InGa3Sb4 (Amm2)

InGa3Sb4 was modelled from InGa3As4 (Amm2; itself made from GaAs by substitution) by replacing As by Sb.

How was it computed?
PBEsol: plane-wave DFT (VASP), gave the structure
PET-OMat-S: machine-learned potential, relaxed for itself

Computing times, on virtual CPUs of a shared server
Method | k-points | One run
PBEsol (VASP) | 6×4×4 | 3.6 min on 1 CPU
r2SCAN+D3(BJ) (VASP) | 6×4×4 | 3.7 min on 2 CPUs
PET-OMat-S | n/a | under 1 s on 1 CPU
One run is the wall time to compute the 8-atom cell from scratch, at fixed geometry with those k-points, plus any analysis of its bands, orbitals and charges, which differs between methods.

Where are the atoms?
The crystal is orthorhombic (Amm2). Its primitive cell in extended XYZ format, in Å:
8
Lattice="4.3968 0 0 0 4.4026 6.22 0 -4.4026 6.22" pbc="T T T"
Ga 0 -2.194 9.33
Ga 2.198 0 6.219
Ga 0 2.194 9.33
Sb 2.198 -2.128 4.614
Sb 0 0 1.67
Sb 0 0 7.772
Sb 2.198 2.128 4.614
In 2.198 0 12.431

In has 4 Sb at 2.77 to 2.78 Å; Ga has 4 Sb at 2.64 to 2.69 Å.

What does the calculation predict?
Method | Formation energy (eV/atom) | Volume per atom (Å³) | Bulk modulus (GPa) | Highest TO phonon at Γ (cm⁻¹)
PBEsol | −0.091 | 30.10 | n/a | 212
PET-OMat-S | −0.119 | 31.66 | 42 | 200

It has no band gap in PBEsol.

What is known of its stability?
At 0 K, PBEsol finds no imaginary vibration at the zone centre.